Crystal record: InAlSeTe (Pm)

This crystal was built from InGaSeTe (Pm; itself made from InSe by substitution) by replacing Ga by Al.

Structure relaxed by PBE+D3(BJ) in the program Quantum ESPRESSO. Also run on that structure: the hybrid HSE06 (VASP). Relaxed separately: the machine-learned potential PET-OMat-S+D3(BJ) and r2SCAN+D4 (VASP).

Computing times, on virtual CPUs of a shared server
Method | k-points | One run
PBE+D3(BJ) (Quantum ESPRESSO) | 4×7×3 | 3.1 min on 4 CPUs
r2SCAN+D4 (VASP) | 4×7×3 | not given
HSE06 (VASP) | 2×4×2 | not given
PET-OMat-S+D3(BJ) | n/a | under 1 s on 1 CPU
One run is the wall time to compute the 8-atom cell from scratch, at fixed geometry with those k-points, plus any analysis of its bands, orbitals and charges, which differs between methods.

Spin-orbit coupling is left out of the properties listed below, though the crystal holds Te.

The crystal is monoclinic, Pm (No. 6), with a = 6.983 Å, b = 4.015 Å, c = 8.734 Å, β = 105.4°. Its sites are Al 1a (0.108, 0, 0.348), 1b (0.487, 1/2, 0.975); Se 1a (0.615, 0, 0.865), 1b (0.127, 1/2, 0.864); In 1a (0.014, 0, 0.030), 1b (0.605, 1/2, 0.290); Te 1a (0.827, 0, 0.491), 1b (0.331, 1/2, 0.484).

Property | Method and value
Band gap (eV) | PBE+D3(BJ) gives 0.63, HSE06 gives 1.33, r2SCAN+D4 gives 1.24
Formation energy (eV/atom) | PBE+D3(BJ) gives −0.412, PET-OMat-S+D3(BJ) gives −0.421
Volume per atom (Å³) | PBE+D3(BJ) gives 29.51, PET-OMat-S+D3(BJ) gives 29.55, r2SCAN+D4 gives 30.47
Bulk modulus (GPa) | PET-OMat-S+D3(BJ) gives 27

In PBE+D3(BJ) the gap is direct; the valence edge is mainly Se p and Te p.

At 0 K, PBE+D3(BJ) finds no imaginary vibration at the zone centre.